Relaxed structures: Ca4HfNb3N8

The amount of O in Ca4HfNb3N8 was varied, by putting it in place of one N atom (next to 3 Ca and 3 Nb) in cells of 32 and 16 atoms. In each cell the atoms and the lattice relaxed.

Ca4HfNb3N8 (R-3m), relaxed in vdW-DF3-opt1 (Quantum ESPRESSO):
{"group": "R-3m", "cell": {"a": 6.366, "c": 16.566}, "sites": [["Ca", "3a", 0, 0, 0], ["Ca", "9e", 0, 0.5, 0], ["Hf", "3b", 0, 0, 0.5], ["N", "6c", 0, 0, 0.2388], ["N", "18h", 0.0042, 0.5021, 0.7617], ["Nb", "9d", 0, 0.5, 0.5]]}

Ca4HfNb3N8 (R-3m), relaxed in r2SCAN+SOC (our DFT code):
{"group": "R-3m", "cell": {"a": 6.396, "c": 16.656}, "sites": [["Ca", "3a", 0, 0, 0], ["Ca", "9e", 0, 0.5, 0], ["Hf", "3b", 0, 0, 0.5], ["N", "6c", 0, 0, 0.2383], ["N", "18h", 0.004, 0.502, 0.7622], ["Nb", "9d", 0, 0.5, 0.5]]}

Ca4HfNb3N8 (R-3m), relaxed in HSE06 (our DFT code):
{"group": "R-3m", "cell": {"a": 6.369, "c": 16.639}, "sites": [["Ca", "3a", 0, 0, 0], ["Ca", "9e", 0, 0.5, 0], ["Hf", "3b", 0, 0, 0.5], ["N", "6c", 0, 0, 0.2381], ["N", "18h", 0.0052, 0.5026, 0.7624], ["Nb", "9d", 0, 0.5, 0.5]]}

O substituting for N (next to 3 Ca and 3 Nb) in Ca4HfNb3N8 (R-3m), 6.25% O, relaxed in r2SCAN (our DFT code):
{"group": "R3m", "cell": {"a": 6.405, "c": 33.259}, "sites": [["Ca", "3a", 0, 0, 0.4995], ["Ca", "3a", 0, 0, 0.999], ["Ca", "9b", 0.0006, 0.5003, 0.5001], ["Ca", "9b", 0.0019, 0.501, 0.0001], ["Hf", "3a", 0, 0, 0.2503], ["Hf", "3a", 0, 0, 0.75], ["N", "3a", 0, 0, 0.1197], ["N", "3a", 0, 0, 0.3811], ["N", "3a", 0, 0, 0.6209], ["N", "9b", 0.0026, 0.5013, 0.1191], ["N", "9b", 0.0035, 0.5018, 0.6183], ["N", "9b", 0.1691, 0.3383, 0.2139], ["N", "9b", 0.1691, 0.3383, 0.7146], ["Nb", "9b", 0.001, 0.5005, 0.7501], ["Nb", "9b", 0.0182, 0.5091, 0.2505], ["O", "3a", 0, 0, 0.8793]]}

O substituting for N (next to 3 Ca and 3 Nb) in Ca4HfNb3N8 (R-3m), 6.25% O, relaxed in PBEsol (our DFT code):
{"group": "R3m", "cell": {"a": 6.355, "c": 33.043}, "sites": [["Ca", "3a", 0, 0, 0.4996], ["Ca", "3a", 0, 0, 0.9993], ["Ca", "9b", 0.0002, 0.5001, 0.4999], ["Ca", "9b", 0.0016, 0.5008, 0.0001], ["Hf", "3a", 0, 0, 0.2502], ["Hf", "3a", 0, 0, 0.75], ["N", "3a", 0, 0, 0.1198], ["N", "3a", 0, 0, 0.381], ["N", "3a", 0, 0, 0.6205], ["N", "9b", 0.0034, 0.5017, 0.1193], ["N", "9b", 0.0048, 0.5024, 0.6186], ["N", "9b", 0.1693, 0.3387, 0.7143], ["N", "9b", 0.1694, 0.3389, 0.2139], ["Nb", "9b", 0.0006, 0.5003, 0.7501], ["Nb", "9b", 0.0148, 0.5074, 0.2506], ["O", "3a", 0, 0, 0.8793]]}

O substituting for N (next to 3 Ca and 3 Nb) in Ca4HfNb3N8 (R-3m), 6.25% O, relaxed in vdW-DF3-opt1 (Quantum ESPRESSO):
{"group": "R3m", "cell": {"a": 6.372, "c": 33.08}, "sites": [["Ca", "3a", 0, 0, 0.0007], ["Ca", "3a", 0, 0, 0.5005], ["Ca", "9b", 0.1669, 0.3337, 0.8334], ["Ca", "9b", 0.1675, 0.335, 0.3332], ["Hf", "3a", 0, 0, 0.25], ["Hf", "3a", 0, 0, 0.7498], ["N", "3a", 0, 0, 0.3793], ["N", "3a", 0, 0, 0.6192], ["N", "3a", 0, 0, 0.88], ["N", "9b", 0.0049, 0.5024, 0.6191], ["N", "9b", 0.0049, 0.5024, 0.1195], ["N", "9b", 0.1681, 0.3361, 0.214], ["N", "9b", 0.1687, 0.3375, 0.7147], ["Nb", "9b", 0.167, 0.334, 0.5832], ["Nb", "9b", 0.1743, 0.3485, 0.0828], ["O", "3a", 0, 0, 0.1208]]}

O substituting for N (next to 3 Ca and 3 Nb) in Ca4HfNb3N8 (R-3m), 6.25% O, relaxed in r2SCAN+SOC (our DFT code):
{"group": "R3m", "cell": {"a": 6.404, "c": 33.26}, "sites": [["Ca", "3a", 0, 0, 0.4995], ["Ca", "3a", 0, 0, 0.999], ["Ca", "9b", 0.0006, 0.5003, 0.5001], ["Ca", "9b", 0.0019, 0.501, 0.0001], ["Hf", "3a", 0, 0, 0.2503], ["Hf", "3a", 0, 0, 0.75], ["N", "3a", 0, 0, 0.1197], ["N", "3a", 0, 0, 0.3811], ["N", "3a", 0, 0, 0.6209], ["N", "9b", 0.0025, 0.5013, 0.1191], ["N", "9b", 0.0034, 0.5017, 0.6183], ["N", "9b", 0.169, 0.3381, 0.214], ["N", "9b", 0.1691, 0.3382, 0.7146], ["Nb", "9b", 0.001, 0.5005, 0.7501], ["Nb", "9b", 0.0182, 0.5091, 0.2505], ["O", "3a", 0, 0, 0.8792]]}

O substituting for N (next to 3 Ca and 3 Nb) in Ca4HfNb3N8 (R-3m), 6.25% O, relaxed in HSE06 (our DFT code):
{"group": "R3m", "cell": {"a": 6.379, "c": 33.228}, "sites": [["Ca", "3a", 0, 0, 0.0013], ["Ca", "3a", 0, 0, 0.5005], ["Ca", "9b", 0.167, 0.334, 0.8331], ["Ca", "9b", 0.1677, 0.3354, 0.3334], ["Hf", "3a", 0, 0, 0.25], ["Hf", "3a", 0, 0, 0.7496], ["N", "3a", 0, 0, 0.3789], ["N", "3a", 0, 0, 0.6187], ["N", "3a", 0, 0, 0.8804], ["N", "9b", 0.006, 0.503, 0.1194], ["N", "9b", 0.0063, 0.5032, 0.6186], ["N", "9b", 0.1685, 0.3371, 0.2144], ["N", "9b", 0.1687, 0.3374, 0.7151], ["Nb", "9b", 0.1673, 0.3345, 0.5832], ["Nb", "9b", 0.1767, 0.3533, 0.0828], ["O", "3a", 0, 0, 0.1206]]}

O substituting for N (next to 3 Ca and 3 Nb) in Ca4HfNb3N8 (R-3m), 12.5% O, relaxed in r2SCAN (our DFT code):
{"group": "R3m", "cell": {"a": 6.416, "c": 16.598}, "sites": [["Ca", "3a", 0, 0, 0.0035], ["Ca", "9b", 0.0027, 0.5013, 0.9995], ["Hf", "3a", 0, 0, 0.4993], ["N", "3a", 0, 0, 0.7564], ["N", "9b", 0.0019, 0.5009, 0.7631], ["N", "9b", 0.1695, 0.339, 0.5719], ["Nb", "9b", 0.0206, 0.5103, 0.4988], ["O", "3a", 0, 0, 0.2406]]}

O substituting for N (next to 3 Ca and 3 Nb) in Ca4HfNb3N8 (R-3m), 12.5% O, relaxed in PBEsol (our DFT code):
{"group": "R3m", "cell": {"a": 6.362, "c": 16.495}, "sites": [["Ca", "3a", 0, 0, 0.9976], ["Ca", "9b", 0.1677, 0.3353, 0.3334], ["Hf", "3a", 0, 0, 0.5002], ["N", "3a", 0, 0, 0.2424], ["N", "9b", 0.006, 0.503, 0.7612], ["N", "9b", 0.1683, 0.3366, 0.5709], ["Nb", "9b", 0.1748, 0.3496, 0.8347], ["O", "3a", 0, 0, 0.7593]]}

O substituting for N (next to 3 Ca and 3 Nb) in Ca4HfNb3N8 (R-3m), 12.5% O, relaxed in vdW-DF3-opt1 (Quantum ESPRESSO):
{"group": "R3m", "cell": {"a": 6.379, "c": 16.512}, "sites": [["Ca", "3a", 0, 0, 0.0025], ["Ca", "9b", 0.0022, 0.5011, 0.9998], ["Hf", "3a", 0, 0, 0.4997], ["N", "3a", 0, 0, 0.7571], ["N", "9b", 0.0027, 0.5013, 0.7623], ["N", "9b", 0.1694, 0.3387, 0.5724], ["Nb", "9b", 0.0168, 0.5084, 0.4987], ["O", "3a", 0, 0, 0.241]]}

O substituting for N (next to 3 Ca and 3 Nb) in Ca4HfNb3N8 (R-3m), 12.5% O, relaxed in r2SCAN+SOC (our DFT code):
{"group": "R3m", "cell": {"a": 6.415, "c": 16.597}, "sites": [["Ca", "3a", 0, 0, 0.9965], ["Ca", "9b", 0.168, 0.336, 0.3338], ["Hf", "3a", 0, 0, 0.5007], ["N", "3a", 0, 0, 0.2436], ["N", "9b", 0.0055, 0.5028, 0.7614], ["N", "9b", 0.1676, 0.3351, 0.5702], ["Nb", "9b", 0.177, 0.354, 0.8345], ["O", "3a", 0, 0, 0.7594]]}

O substituting for N (next to 3 Ca and 3 Nb) in Ca4HfNb3N8 (R-3m), 12.5% O, relaxed in HSE06 (our DFT code):
{"group": "R3m", "cell": {"a": 6.391, "c": 16.584}, "sites": [["Ca", "3a", 0, 0, 0.0038], ["Ca", "9b", 0.0026, 0.5013, 0.9996], ["Hf", "3a", 0, 0, 0.4991], ["N", "3a", 0, 0, 0.756], ["N", "9b", 0.0024, 0.5012, 0.7633], ["N", "9b", 0.17, 0.3401, 0.5717], ["Nb", "9b", 0.0221, 0.511, 0.499], ["O", "3a", 0, 0, 0.2402]]}
